Relaxed structures: HfZr2TaN4

One point defect at a time was put into HfZr2TaN4: Zr vacancy (site 1 of 2); Zr vacancy (site 2 of 2); Hf vacancy. The perfect cell has 32 atoms. Its lattice was held, and the atoms relaxed.

A neutral Zr vacancy (site 1 of 2) in HfZr2TaN4 (P3m1), 32-atom cell, relaxed in r2SCAN:
{"group": "P3m1", "cell": {"a": 6.221, "c": 11.008}, "sites": [["Hf", "1a", 0, 0, 0.3731], ["Hf", "3d", 0.0021, 0.501, 0.3735], ["N", "1b", "1/3", "2/3", 0.2539], ["N", "1b", "1/3", "2/3", 0.5037], ["N", "1b", "1/3", "2/3", 0.7445], ["N", "1b", "1/3", "2/3", 0.9959], ["N", "3d", 0.3293, 0.1647, 0.5037], ["N", "3d", 0.333, 0.1665, 0.2556], ["N", "3d", 0.3452, 0.1726, 0.7397], ["N", "3d", 0.3471, 0.1735, 0.0024], ["Ta", "1c", "2/3", "1/3", 0.6198], ["Ta", "3d", 0.1648, 0.3295, 0.6281], ["Zr", "1c", "2/3", "1/3", 0.1306], ["Zr", "3d", 0.1647, 0.3294, 0.123], ["Zr", "3d", 0.5057, 0.0114, 0.875]]}

A neutral Zr vacancy (site 1 of 2) in HfZr2TaN4 (P3m1), 32-atom cell, relaxed in PBEsol:
{"group": "P3m1", "cell": {"a": 6.187, "c": 10.919}, "sites": [["Hf", "1a", 0, 0, 0.3735], ["Hf", "3d", 0.0019, 0.501, 0.3738], ["N", "1b", "1/3", "2/3", 0.2532], ["N", "1b", "1/3", "2/3", 0.5048], ["N", "1b", "1/3", "2/3", 0.7445], ["N", "1b", "1/3", "2/3", 0.9962], ["N", "3d", 0.3295, 0.1648, 0.5042], ["N", "3d", 0.3325, 0.1663, 0.2548], ["N", "3d", 0.3439, 0.1719, 0.7399], ["N", "3d", 0.3459, 0.173, 0.0019], ["Ta", "1c", "2/3", "1/3", 0.6201], ["Ta", "3d", 0.165, 0.33, 0.6283], ["Zr", "1c", "2/3", "1/3", 0.1303], ["Zr", "3d", 0.165, 0.3299, 0.1225], ["Zr", "3d", 0.505, 0.01, 0.8751]]}

A neutral Zr vacancy (site 2 of 2) in HfZr2TaN4 (P3m1), 32-atom cell, relaxed in r2SCAN:
{"group": "P3m1", "cell": {"a": 6.221, "c": 11.008}, "sites": [["Hf", "1c", "2/3", "1/3", 0.3794], ["Hf", "3d", 0.1698, 0.3396, 0.37], ["N", "1a", 0, 0, 0.0017], ["N", "1a", 0, 0, 0.2527], ["N", "1a", 0, 0, 0.5035], ["N", "1a", 0, 0, 0.7416], ["N", "3d", 0.002, 0.501, 0.5054], ["N", "3d", 0.0022, 0.5011, 0.7415], ["N", "3d", 0.5062, 0.0125, 0.259], ["N", "3d", 0.5064, 0.0128, 0.9957], ["Ta", "1b", "1/3", "2/3", 0.6244], ["Ta", "3d", 0.3305, 0.1653, 0.6238], ["Zr", "1c", "2/3", "1/3", 0.8707], ["Zr", "3d", 0.1691, 0.3381, 0.8803], ["Zr", "3d", 0.343, 0.1715, 0.1245]]}

A neutral Zr vacancy (site 2 of 2) in HfZr2TaN4 (P3m1), 32-atom cell, relaxed in PBEsol:
{"group": "P3m1", "cell": {"a": 6.187, "c": 10.919}, "sites": [["Hf", "1c", "2/3", "1/3", 0.3791], ["Hf", "3d", 0.1691, 0.3382, 0.37], ["N", "1a", 0, 0, 0.0014], ["N", "1a", 0, 0, 0.2522], ["N", "1a", 0, 0, 0.5039], ["N", "1a", 0, 0, 0.7422], ["N", "3d", 0.0023, 0.5011, 0.5057], ["N", "3d", 0.0023, 0.5012, 0.7418], ["N", "3d", 0.5056, 0.0112, 0.258], ["N", "3d", 0.5058, 0.0116, 0.9959], ["Ta", "1b", "1/3", "2/3", 0.6245], ["Ta", "3d", 0.331, 0.1655, 0.624], ["Zr", "1c", "2/3", "1/3", 0.8708], ["Zr", "3d", 0.1686, 0.3372, 0.8801], ["Zr", "3d", 0.3419, 0.171, 0.1247]]}

A neutral Hf vacancy in HfZr2TaN4 (P3m1), 32-atom cell, relaxed in r2SCAN:
{"group": "P3m1", "cell": {"a": 6.221, "c": 11.008}, "sites": [["Hf", "3d", 0.5056, 0.0112, 0.3755], ["N", "1b", "1/3", "2/3", 0.0004], ["N", "1b", "1/3", "2/3", 0.2581], ["N", "1b", "1/3", "2/3", 0.5017], ["N", "1b", "1/3", "2/3", 0.7426], ["N", "3d", 0.3298, 0.1649, 0.7429], ["N", "3d", 0.3324, 0.1662, 0.9982], ["N", "3d", 0.347, 0.1735, 0.5071], ["N", "3d", 0.3493, 0.1746, 0.2506], ["Ta", "1c", "2/3", "1/3", 0.6281], ["Ta", "3d", 0.1647, 0.3293, 0.62], ["Zr", "1a", 0, 0, 0.8764], ["Zr", "1c", "2/3", "1/3", 0.1206], ["Zr", "3d", 0.0022, 0.5011, 0.8765], ["Zr", "3d", 0.1644, 0.3288, 0.1285]]}

A neutral Hf vacancy in HfZr2TaN4 (P3m1), 32-atom cell, relaxed in PBEsol:
{"group": "P3m1", "cell": {"a": 6.187, "c": 10.919}, "sites": [["Hf", "3d", 0.3231, 0.1616, 0.3752], ["N", "1c", "2/3", "1/3", 0.0003], ["N", "1c", "2/3", "1/3", 0.2572], ["N", "1c", "2/3", "1/3", 0.5024], ["N", "1c", "2/3", "1/3", 0.7421], ["N", "3d", 0.1595, 0.3189, 0.2506], ["N", "3d", 0.1606, 0.3212, 0.5074], ["N", "3d", 0.1673, 0.3346, 0.9983], ["N", "3d", 0.1685, 0.337, 0.7429], ["Ta", "1a", 0, 0, 0.6284], ["Ta", "3d", 0.0036, 0.5018, 0.6201], ["Zr", "1a", 0, 0, 0.1205], ["Zr", "1b", "1/3", "2/3", 0.8762], ["Zr", "3d", 0.0039, 0.5019, 0.1287], ["Zr", "3d", 0.3352, 0.1676, 0.8762]]}
